Relaxed structures: MgCdSe2

In MgCdSe2, one Cd atom in 8 (site 2 of 2) was replaced by Li, Ga or Ag. All runs used one cell of 32 atoms, in which the atoms and the lattice relaxed.

Li substituting for Cd (site 2 of 2) in MgCdSe2 (Cm), 1 in 8, relaxed in r2SCAN:
32
Lattice="-5.8013 -2.1188 -7.2899 -7.0884 6.3431 -0.0074 8.3616 2.0949 -7.249" pbc="T T T"
Se -3.907 4.203 -13.223
Cd -1.299 4.216 -12.76
Se -0.665 2.078 -11.314
Cd 1.95 2.099 -10.882
Cd -5.2 4.206 -10.893
Se -4.443 2.092 -9.469
Se -4.455 6.318 -9.46
Se 2.63 4.217 -9.444
Mg -8.986 4.229 -9.113
Mg -1.899 2.144 -9.042
Mg -1.906 6.281 -9.033
Se -1.239 -0.008 -7.776
Se -8.321 2.11 -7.79
Se 5.835 2.091 -7.753
Se -1.269 4.21 -7.71
Mg -5.794 2.155 -7.264
Mg 1.228 4.213 -7.27
Mg 8.357 2.094 -7.249
Mg -5.806 6.296 -7.248
Se -5.177 0 -5.975
Se -5.091 4.22 -5.963
Se 1.903 2.098 -5.948
Cd -2.56 0.057 -5.473
Li -2.587 4.223 -5.542
Cd 4.51 2.034 -5.448
Se -1.969 2.201 -4.073
Se -1.973 6.231 -4.066
Se -9.023 4.242 -4.049
Cd -6.384 4.226 -3.698
Cd 0.609 2.107 -3.625
Se -5.739 6.334 -2.199
Mg -3.178 2.115 -1.826

Li substituting for Cd (site 2 of 2) in MgCdSe2 (Cm), 1 in 8, relaxed in PBEsol (doubtful: it relaxed to a cell whose proportions differ from the given one's by over 8%):
32
Lattice="-5.7761 -2.1113 -7.2348 -7.0547 6.3262 -0.0113 8.3172 2.0885 -7.1881" pbc="T T T"
Mg -4.518 6.301 -14.426
Se -3.882 4.192 -13.106
Cd -1.296 4.205 -12.653
Se -0.657 2.077 -11.239
Cd 1.934 2.094 -10.796
Cd -5.184 4.199 -10.805
Se -4.439 2.087 -9.414
Se 2.603 4.207 -9.386
Se -4.449 6.304 -9.402
Mg -8.951 4.221 -9.055
Mg -1.9 2.142 -8.977
Mg -1.906 6.262 -8.967
Se -1.247 -0.005 -7.709
Se -8.294 2.105 -7.732
Se 5.795 2.084 -7.681
Se -1.277 4.2 -7.635
Mg -5.774 2.153 -7.204
Mg 1.219 4.2 -7.206
Mg -5.786 6.278 -7.186
Se -5.139 0.004 -5.919
Se 1.905 2.093 -5.887
Se -5.049 4.211 -5.906
Li -2.573 4.211 -5.485
Cd -2.546 0.057 -5.419
Cd 4.49 2.029 -5.389
Se -1.953 2.201 -4.064
Se -1.956 6.209 -4.056
Se -8.973 4.23 -4.037
Cd -6.362 4.214 -3.672
Cd 0.599 2.098 -3.595
Se -5.724 6.315 -2.202
Mg -3.166 2.104 -1.823

Ga substituting for Cd (site 2 of 2) in MgCdSe2 (Cm), 1 in 8, relaxed in r2SCAN:
32
Lattice="-5.7836 -2.1357 -7.2576 -7.0829 6.4221 -0.0029 8.3775 2.1406 -7.2585" pbc="T T T"
Se -3.882 4.288 -13.222
Cd -1.265 4.282 -12.73
Se -0.645 2.146 -11.284
Cd 1.976 2.141 -10.858
Cd -5.112 4.281 -10.873
Se -4.433 2.148 -9.443
Se 2.654 4.281 -9.439
Se -4.432 6.417 -9.448
Mg -8.966 4.28 -9.063
Mg -1.895 2.142 -9.039
Mg -1.894 6.425 -9.046
Se -1.216 -0.006 -7.776
Se 5.862 2.149 -7.78
Se -8.295 2.151 -7.769
Se -1.267 4.285 -7.704
Mg -5.779 -2.13 -7.255
Mg 1.291 4.281 -7.254
Mg -5.778 6.421 -7.256
Mg -5.774 2.149 -7.248
Se -5.174 0.008 -5.953
Se 1.901 2.141 -5.957
Se -5.104 4.288 -5.934
Cd -2.554 -0.005 -5.473
Cd 4.522 2.149 -5.479
Ga -2.562 4.28 -5.462
Se -1.958 2.203 -4.088
Se -1.961 6.364 -4.098
Se -9.015 4.28 -4.032
Cd 0.673 2.142 -3.604
Cd -6.397 4.28 -3.598
Se -5.722 6.426 -2.19
Mg -3.182 2.15 -1.796

Ga substituting for Cd (site 2 of 2) in MgCdSe2 (Cm), 1 in 8, relaxed in PBEsol (doubtful: it relaxed to a cell whose proportions differ from the given one's by over 8%):
32
Lattice="-5.7556 -2.1271 -7.2153 -7.0487 6.3965 -0.0029 8.3361 2.131 -7.2151" pbc="T T T"
Se -3.852 4.269 -13.133
Cd -1.256 4.264 -12.648
Se -0.635 2.135 -11.227
Cd 1.962 2.13 -10.794
Cd -5.089 4.259 -10.815
Se -4.425 2.139 -9.401
Se 2.626 4.261 -9.396
Se -4.425 6.386 -9.411
Mg -1.891 2.13 -8.989
Mg -8.928 4.262 -9.017
Mg -1.891 6.398 -9.001
Se -1.215 -0.009 -7.722
Se -8.262 2.145 -7.714
Se 5.825 2.139 -7.73
Se -1.282 4.267 -7.633
Mg -5.751 -2.12 -7.206
Mg -5.745 2.14 -7.198
Mg 1.282 4.262 -7.204
Mg -5.746 6.392 -7.209
Se -5.138 0.009 -5.902
Se 1.901 2.131 -5.91
Se -5.048 4.27 -5.88
Cd -2.54 -0.008 -5.438
Cd 4.501 2.143 -5.447
Ga -2.543 4.265 -5.42
Se -1.945 2.202 -4.083
Se -1.946 6.334 -4.093
Se -8.957 4.263 -4.021
Cd 0.666 2.137 -3.587
Cd -6.363 4.264 -3.574
Se -5.709 6.405 -2.192
Mg -3.172 2.145 -1.79

Ag substituting for Cd (site 2 of 2) in MgCdSe2 (Cm), 1 in 8, spin-polarized, relaxed in r2SCAN:
32
Lattice="-5.8049 -2.0875 -7.3426 -7.1363 6.3878 -0.0135 8.3455 2.0359 -7.2762" pbc="T T T"
Mg 2.534 -0.042 -14.607
Se -3.971 4.223 -13.31
Cd -1.359 4.204 -12.81
Se -0.697 2.047 -11.4
Cd -5.21 4.211 -10.967
Cd 1.922 2.081 -10.944
Se -4.475 2.125 -9.521
Se 2.596 4.198 -9.503
Se -4.534 6.341 -9.533
Mg -1.937 2.111 -9.143
Mg -9.071 4.25 -9.109
Mg -1.99 6.293 -9.109
Se -1.267 0 -7.832
Se 5.818 2.043 -7.806
Se -8.347 2.152 -7.815
Se -1.28 4.192 -7.832
Mg 1.253 -0.027 -7.319
Mg -5.812 2.183 -7.317
Mg 1.221 4.198 -7.314
Se -5.191 0.047 -6.014
Se 1.875 2.086 -5.99
Se -5.205 4.297 -6.009
Cd -2.579 0.069 -5.528
Cd 4.478 1.997 -5.516
Ag -2.602 4.218 -5.544
Se -1.919 2.185 -4.051
Se -9.084 4.312 -4.091
Se -2.032 6.272 -4.028
Cd -6.447 4.267 -3.695
Cd 0.688 2.089 -3.619
Se -5.794 6.359 -2.192
Mg -3.21 2.148 -1.812

Ag substituting for Cd (site 2 of 2) in MgCdSe2 (Cm), 1 in 8, spin-polarized, relaxed in PBEsol (doubtful: it relaxed to a cell whose proportions differ from the given one's by over 8%):
32
Lattice="-5.7864 -2.1049 -7.2703 -7.0675 6.3557 -0.0255 8.301 2.0798 -7.198" pbc="T T T"
Mg 2.517 -0.021 -14.454
Se -3.919 4.22 -13.169
Cd -1.33 4.215 -12.688
Se -0.687 2.079 -11.284
Cd -5.173 4.219 -10.853
Cd 1.906 2.099 -10.83
Se -4.469 2.11 -9.455
Se -4.487 6.339 -9.452
Se 2.572 4.213 -9.418
Mg -8.986 4.232 -9.07
Mg -1.94 2.115 -9.035
Mg -1.954 6.31 -9.014
Se -8.311 2.124 -7.763
Se -1.267 -0.003 -7.745
Se 5.786 2.086 -7.71
Se -1.28 4.206 -7.732
Mg -5.787 2.149 -7.247
Mg 1.223 4.211 -7.215
Mg -5.818 6.336 -7.246
Se -5.139 4.249 -5.951
Se -5.154 0.019 -5.947
Se 1.886 2.097 -5.909
Cd -2.564 0.042 -5.457
Ag -2.586 4.216 -5.491
Cd 4.471 2.043 -5.427
Se -1.929 2.169 -4.057
Se -8.996 4.259 -4.068
Se -1.963 6.275 -4.048
Cd -6.387 4.238 -3.662
Cd 0.645 2.095 -3.587
Se -5.735 6.337 -2.21
Mg -3.189 2.128 -1.814
